Relaxed structures: Ta3WMo

Films of Ta3WMo were cut with (001), (100) or (110) faces. Each has the bulk's composition, and bare surfaces. Indices refer to the conventional cell of the ordered crystal (C2/m). The in-plane lattice was held at the bulk's, and all atoms relaxed.

The (001) surface of Ta3WMo (C2/m), 11.1 Å film, relaxed in r2SCAN:
20
Lattice="4.5666 0 0 -2.2833 6.6493 0 0 0 23.5683" pbc="T T F"
W 0 4.878 6.799
Ta 0 2.201 7.23
Ta 2.283 5.988 7.624
Mo 2.283 3.374 8.162
Ta 2.283 0.634 8.655
Ta 0 4.437 9.327
Mo 0 1.76 9.814
Ta 2.283 5.753 10.398
Ta 2.283 2.898 10.964
W 2.283 0.152 11.495
W 0 4.157 12.073
Ta 0 1.411 12.604
Ta 2.283 5.204 13.17
Mo 2.283 2.548 13.754
Ta 0 6.521 14.242
Ta 0 3.674 14.914
Mo 0 0.935 15.406
Ta 2.283 4.97 15.944
Ta 2.283 2.108 16.338
W 0 6.08 16.77

The (001) surface of Ta3WMo (C2/m), 11.1 Å film, relaxed in PBEsol:
20
Lattice="4.54 0 0 -2.27 6.6215 0 0 0 23.5683" pbc="T T F"
W 0 4.843 6.832
Ta 0 2.187 7.262
Ta 2.27 5.96 7.652
Mo 2.27 3.357 8.193
Ta 2.27 0.624 8.673
Ta 0 4.421 9.352
Mo 0 1.754 9.829
Ta 2.27 5.723 10.409
Ta 2.27 2.886 10.966
W 2.27 0.157 11.493
W 0 4.134 12.075
Ta 0 1.405 12.602
Ta 2.27 5.189 13.16
Mo 2.27 2.537 13.74
Ta 0 6.491 14.216
Ta 0 3.666 14.896
Mo 0 0.934 15.375
Ta 2.27 4.952 15.916
Ta 2.27 2.104 16.306
W 0 6.069 16.737

The (100) surface of Ta3WMo (C2/m), 13.1 Å film, relaxed in r2SCAN:
20
Lattice="4.5666 0 0 0 5.6509 0 0 0 24.8452" pbc="T T F"
Mo 2.283 1.507 6.631
Ta 2.283 4.344 6.643
Ta 0 0.51 7.751
W 0 3.359 7.843
Ta 2.283 2.372 9.039
Ta 2.283 5.201 9.191
W 0 4.209 10.401
Ta 0 1.398 10.525
Mo 2.283 0.453 11.753
Ta 2.283 3.287 11.785
Mo 0 2.331 13.092
Ta 0 5.147 13.061
Ta 2.283 1.385 14.321
W 2.283 4.226 14.444
Ta 0 3.234 15.654
Ta 0 0.412 15.806
W 2.283 5.075 17.002
Ta 2.283 2.274 17.094
Mo 0 1.276 18.214
Ta 0 4.091 18.202

The (100) surface of Ta3WMo (C2/m), 13.1 Å film, relaxed in PBEsol:
20
Lattice="4.54 0 0 0 5.5976 0 0 0 24.8452" pbc="T T F"
Mo 2.27 1.495 6.67
Ta 2.27 4.291 6.658
Ta 0 0.495 7.77
W 0 3.312 7.857
Ta 2.27 2.349 9.074
Ta 2.27 5.149 9.197
W 0 4.174 10.419
Ta 0 1.386 10.527
Mo 2.27 0.45 11.756
Ta 2.27 3.257 11.786
Mo 0 2.307 13.089
Ta 0 5.098 13.059
Ta 2.27 1.372 14.318
W 2.27 4.181 14.426
Ta 0 3.206 15.648
Ta 0 0.408 15.771
W 2.27 5.043 16.988
Ta 2.27 2.262 17.075
Mo 0 1.262 18.176
Ta 0 4.064 18.187

The (110) surface of Ta3WMo (C2/m), 8.6 Å film, relaxed in r2SCAN:
20
Lattice="5.6509 0.0071 0 -0.9191 6.97 0 0 0 20.7491" pbc="T T F"
Ta -0.563 6.319 6.711
W 2.283 6.428 6.713
Mo 0.377 3.944 7.391
Ta 3.192 4.018 7.417
Ta 1.405 1.554 8.146
Ta 4.231 1.437 8.203
Ta 1.423 5.962 9.106
Mo 4.242 5.975 9.1
W 2.374 3.441 9.938
Ta -0.455 3.512 9.903
Ta 0.461 0.964 10.846
W 3.283 1.042 10.811
Mo 0.495 5.478 11.649
Ta 3.315 5.491 11.643
Ta 1.425 3.046 12.546
Ta 4.251 2.93 12.603
Ta 2.465 0.465 13.333
Mo 5.279 0.54 13.358
W 2.454 5.025 14.036
Ta -0.35 5.127 14.039

The (110) surface of Ta3WMo (C2/m), 8.6 Å film, relaxed in PBEsol:
20
Lattice="5.5976 0 0 -0.9191 6.9392 0 0 0 20.7491" pbc="T T F"
Ta -0.548 6.304 6.721
W 2.268 6.386 6.731
Mo 0.378 3.941 7.417
Ta 3.169 3.994 7.421
Ta 4.198 1.439 8.204
Ta 1.4 1.545 8.16
Ta 1.402 5.933 9.117
Mo 4.197 5.945 9.107
W 2.348 3.424 9.942
Ta -0.456 3.493 9.914
Ta 0.456 0.962 10.835
W 3.25 1.032 10.807
Mo 0.481 5.45 11.642
Ta 3.276 5.461 11.632
Ta 1.399 3.016 12.545
Ta 4.198 2.91 12.589
Ta 2.429 0.462 13.328
Mo 5.22 0.514 13.332
W 2.41 5.009 14.018
Ta -0.371 5.09 14.028
